Trigonal HfZrVS6 from first principles

HfZrVS6 was modelled from HfZrTiO6 (P3m1; itself made from ZrO2 by substitution) by replacing Ti by V, then replacing O by S.

How was it computed?
We optimised the atoms and lattice with plane-wave PBEsol in VASP, keeping the symmetry. We then ran r2SCAN (VASP) on the result.

Computing times, on virtual CPUs of a shared server
Method | k-points | One run
PBEsol (VASP) | 8×8×3 | 3.1 min on 12 CPUs
r2SCAN (VASP) | 8×8×3 | 12 min on 8 CPUs
One run is the wall time to compute the 9-atom cell from scratch, at fixed geometry with those k-points, plus any analysis of its bands, orbitals and charges, which differs between methods.

The cell's proportions changed by 35% as it relaxed. The density of states is a broadened average over interpolated bands, and can be 20% or more from the value at the Fermi level itself. The formation energy's elemental references include the S8 molecule. The spins were started parallel, and another order may lie lower.

What does the calculation predict?
Property | Method and value
Formation energy (eV/atom) | PBEsol gives −1.065
Spin moment per atom (μB) | PBEsol gives 0.18, r2SCAN gives 0.20
Volume per atom (Å³) | PBEsol gives 19.19
Density of states at E_F (states/eV per atom) | PBEsol gives 0.63, r2SCAN gives 0.50

It has no band gap in PBEsol, and the states at the Fermi level are mainly V d and S p.

Where are the atoms?
data_HfZrVS6
_symmetry_space_group_name_H-M 'P3m1'
_symmetry_Int_Tables_number 156
_cell_length_a 3.942
_cell_length_b 3.942
_cell_length_c 12.833
_cell_angle_alpha 90
_cell_angle_beta 90
_cell_angle_gamma 120
loop_
_atom_site_label
_atom_site_fract_x
_atom_site_fract_y
_atom_site_fract_z
S1 0 0 0.2761
S2 0 0 0.7377
S3 0.6667 0.3333 0.595
S4 0.6667 0.3333 0.0598
S5 0.3333 0.6667 0.8642
S6 0.3333 0.6667 0.4669
V1 0.3333 0.6667 0.666
Zr1 0 0 0.9573
Hf1 0.6667 0.3333 0.3769